Relaxed structures: Hf2ZrTiN4

Biaxial strain was applied to Hf2ZrTiN4 in the (001) plane. Positive strain is tensile. Indices refer to the conventional cell of the ordered crystal (Cm). The atoms and the rest of the lattice relaxed, so that the only stress is the imposed one.

Hf2ZrTiN4 (Cm), relaxed in PBE (GPAW):
{"group": "Cm", "cell": {"a": 10.525, "b": 3.181, "c": 5.517, "beta": 99.99}, "sites": [["Hf", "2a", 0.0022, 0, 0.0061], ["Hf", "2a", 0.2491, 0, 0.7482], ["N", "2a", 0.1263, 0.5, 0.8813], ["N", "2a", 0.1301, 0, 0.3703], ["N", "2a", 0.3712, 0, 0.1218], ["N", "2a", 0.3724, 0.5, 0.626], ["Ti", "2a", 0.2517, 0.5, 0.2527], ["Zr", "2a", 0.497, 0, 0.4936]]}

Hf2ZrTiN4 (Cm), -1.6% biaxial strain in the (001) plane, relaxed in PBE (GPAW):
{"group": "Cm", "cell": {"a": 10.356, "b": 3.13, "c": 5.583, "beta": 100.21}, "sites": [["Hf", "2a", 0.0025, 0, 0.0077], ["Hf", "2a", 0.2487, 0, 0.7475], ["N", "2a", 0.1258, 0.5, 0.8807], ["N", "2a", 0.1306, 0, 0.3698], ["N", "2a", 0.3702, 0, 0.1211], ["N", "2a", 0.3732, 0.5, 0.6276], ["Ti", "2a", 0.2526, 0.5, 0.254], ["Zr", "2a", 0.4963, 0, 0.4917]]}

Hf2ZrTiN4 (Cm), -0.8% biaxial strain in the (001) plane, relaxed in PBE (GPAW):
{"group": "Cm", "cell": {"a": 10.44, "b": 3.156, "c": 5.549, "beta": 100.09}, "sites": [["Hf", "2a", 0.0023, 0, 0.0069], ["Hf", "2a", 0.249, 0, 0.7479], ["N", "2a", 0.1261, 0.5, 0.881], ["N", "2a", 0.1304, 0, 0.3701], ["N", "2a", 0.3707, 0, 0.1215], ["N", "2a", 0.3728, 0.5, 0.6267], ["Ti", "2a", 0.2521, 0.5, 0.2533], ["Zr", "2a", 0.4967, 0, 0.4927]]}

Hf2ZrTiN4 (Cm), +0.8% biaxial strain in the (001) plane, relaxed in PBE (GPAW):
{"group": "Cm", "cell": {"a": 10.608, "b": 3.206, "c": 5.487, "beta": 99.91}, "sites": [["Hf", "2a", 0.2507, 0.5, 0.2515], ["Hf", "2a", 0.498, 0.5, 0.9947], ["N", "2a", 0.128, 0, 0.3747], ["N", "2a", 0.1283, 0.5, 0.878], ["N", "2a", 0.3702, 0.5, 0.6295], ["N", "2a", 0.3734, 0, 0.1183], ["Ti", "2a", 0.2486, 0, 0.7478], ["Zr", "2a", 0.0028, 0.5, 0.5056]]}

Hf2ZrTiN4 (Cm), +1.6% biaxial strain in the (001) plane, relaxed in PBE (GPAW):
{"group": "Cm", "cell": {"a": 10.693, "b": 3.232, "c": 5.459, "beta": 99.88}, "sites": [["Hf", "2a", 0.0019, 0, 0.0046], ["Hf", "2a", 0.2495, 0, 0.7487], ["N", "2a", 0.1269, 0.5, 0.882], ["N", "2a", 0.1296, 0, 0.3708], ["N", "2a", 0.3716, 0.5, 0.6247], ["N", "2a", 0.3722, 0, 0.1221], ["Ti", "2a", 0.2507, 0.5, 0.2519], ["Zr", "2a", 0.4976, 0, 0.4951]]}

Hf2ZrTiN4 (Cm), +1.6% biaxial strain in the (001) plane, other dimensions held, relaxed in PBE (GPAW):
{"group": "Cm", "cell": {"a": 10.693, "b": 3.232, "c": 5.52, "beta": 100.15}, "sites": [["Hf", "2a", 0.2506, 0.5, 0.2515], ["Hf", "2a", 0.4976, 0.5, 0.9946], ["N", "2a", 0.1276, 0.5, 0.8787], ["N", "2a", 0.1281, 0, 0.3741], ["N", "2a", 0.3707, 0.5, 0.629], ["N", "2a", 0.3734, 0, 0.1187], ["Ti", "2a", 0.2486, 0, 0.7478], ["Zr", "2a", 0.0033, 0.5, 0.5057]]}
